Relaxed structures: Sc2RuBi

Films of Sc2RuBi with (110) faces were cut to different thicknesses. Each has the bulk's composition, and bare surfaces. Indices refer to the conventional cell of the ordered crystal (P4/mmm). The in-plane lattice was held at the bulk's, and all atoms relaxed.

Sc2RuBi (P4/mmm), relaxed in PBEsol:
{"group": "P4/mmm", "cell": {"a": 3.236, "c": 7.843}, "sites": [["Bi", "1d", 0.5, 0.5, 0.5], ["Ru", "1c", 0.5, 0.5, 0], ["Sc", "2g", 0, 0, 0.1941]]}

Sc2RuBi (P4/mmm), relaxed in r2SCAN+SOC:
{"group": "P4/mmm", "cell": {"a": 3.273, "c": 7.89}, "sites": [["Bi", "1d", 0.5, 0.5, 0.5], ["Ru", "1c", 0.5, 0.5, 0], ["Sc", "2g", 0, 0, 0.1941]]}

The (110) surface of Sc2RuBi (P4/mmm), 4.6 Å film, relaxed in r2SCAN:
8
Lattice="7.9543 0 0 0 4.6163 0 0 0 15.2881" pbc="T T F"
Bi 3.977 0 6.277
Sc 1.582 2.308 6.548
Sc 6.372 2.308 6.548
Ru 0 0 6.728
Ru 0 2.308 8.56
Sc 1.582 0 8.74
Sc 6.372 0 8.74
Bi 3.977 2.308 9.011

The (110) surface of Sc2RuBi (P4/mmm), 4.6 Å film, relaxed in PBEsol:
8
Lattice="7.8436 0 0 0 4.5765 0 0 0 15.2881" pbc="T T F"
Bi 3.922 0 6.313
Sc 1.563 2.288 6.549
Sc 6.281 2.288 6.549
Ru 0 0 6.735
Ru 0 2.288 8.553
Sc 1.563 0 8.739
Sc 6.281 0 8.739
Bi 3.922 2.288 8.975

The (110) surface of Sc2RuBi (P4/mmm), 4.6 Å film, relaxed in r2SCAN+SOC:
8
Lattice="7.8884 0 0 0 4.6285 0 0 0 15.2881" pbc="T T F"
Bi 3.944 0 6.205
Sc 1.578 2.314 6.55
Sc 6.311 2.314 6.55
Ru 0 0 6.714
Ru 0 2.314 8.574
Sc 1.578 0 8.738
Sc 6.311 0 8.738
Bi 3.944 2.314 9.083

The (110) surface of Sc2RuBi (P4/mmm), 6.9 Å film, relaxed in r2SCAN:
12
Lattice="7.9543 0 0 0 4.6163 0 0 0 17.5763" pbc="T T F"
Bi 3.977 0 6.349
Sc 1.51 2.308 6.503
Sc 6.444 2.308 6.503
Ru 0 0 6.734
Sc 1.565 0 8.788
Sc 6.389 0 8.788
Ru 0 2.308 8.788
Bi 3.977 2.308 8.788
Ru 0 0 10.842
Sc 1.51 2.308 11.074
Sc 6.444 2.308 11.074
Bi 3.977 0 11.228

The (110) surface of Sc2RuBi (P4/mmm), 6.9 Å film, relaxed in PBEsol:
12
Lattice="7.8436 0 0 0 4.5765 0 0 0 17.5763" pbc="T T F"
Bi 3.922 0 6.368
Sc 1.497 2.288 6.515
Sc 6.347 2.288 6.515
Ru 0 0 6.746
Sc 1.559 0 8.788
Sc 6.285 0 8.788
Ru 0 2.288 8.788
Bi 3.922 2.288 8.788
Ru 0 0 10.83
Sc 1.497 2.288 11.062
Sc 6.347 2.288 11.062
Bi 3.922 0 11.209

The (110) surface of Sc2RuBi (P4/mmm), 6.9 Å film, relaxed in r2SCAN+SOC:
12
Lattice="7.8884 0 0 0 4.6285 0 0 0 17.5763" pbc="T T F"
Bi 3.944 0 6.197
Sc 1.535 2.314 6.514
Sc 6.354 2.314 6.514
Ru 0 0 6.74
Sc 1.581 0 8.788
Sc 6.307 0 8.788
Ru 0 2.314 8.788
Bi 3.944 2.314 8.788
Ru 0 0 10.837
Sc 1.535 2.314 11.063
Sc 6.354 2.314 11.063
Bi 3.944 0 11.38

The (110) surface of Sc2RuBi (P4/mmm), 9.2 Å film, relaxed in r2SCAN:
16
Lattice="7.9543 0 0 0 4.6163 0 0 0 19.8644" pbc="T T F"
Bi 3.977 0 6.165
Sc 1.576 2.308 6.52
Sc 6.378 2.308 6.52
Ru 0 0 6.758
Sc 1.564 0 8.764
Sc 6.39 0 8.764
Ru 0 2.308 8.789
Bi 3.977 2.308 8.761
Ru 0 0 11.076
Bi 3.977 0 11.103
Sc 1.564 2.308 11.1
Sc 6.39 2.308 11.1
Ru 0 2.308 13.106
Sc 1.576 0 13.344
Sc 6.378 0 13.344
Bi 3.977 2.308 13.699

The (110) surface of Sc2RuBi (P4/mmm), 9.2 Å film, relaxed in PBEsol:
16
Lattice="7.8436 0 0 0 4.5765 0 0 0 19.8644" pbc="T T F"
Bi 3.922 0 6.241
Sc 1.543 2.288 6.542
Sc 6.3 2.288 6.542
Ru 0 0 6.781
Sc 1.556 0 8.775
Sc 6.287 0 8.775
Ru 0 2.288 8.796
Bi 3.922 2.288 8.764
Ru 0 0 11.068
Bi 3.922 0 11.101
Sc 1.556 2.288 11.089
Sc 6.287 2.288 11.089
Ru 0 2.288 13.083
Sc 1.543 0 13.323
Sc 6.3 0 13.323
Bi 3.922 2.288 13.623

The (110) surface of Sc2RuBi (P4/mmm), 9.2 Å film, relaxed in r2SCAN+SOC:
16
Lattice="7.8884 0 0 0 4.6285 0 0 0 19.8644" pbc="T T F"
Bi 3.944 0 6.057
Sc 1.566 2.314 6.521
Sc 6.322 2.314 6.521
Ru 0 0 6.758
Bi 3.944 2.314 8.731
Sc 1.564 0 8.77
Sc 6.325 0 8.77
Ru 0 2.314 8.791
Ru 0 0 11.073
Bi 3.944 0 11.133
Sc 1.564 2.314 11.095
Sc 6.325 2.314 11.095
Ru 0 2.314 13.106
Sc 1.566 0 13.344
Sc 6.322 0 13.344
Bi 3.944 2.314 13.808
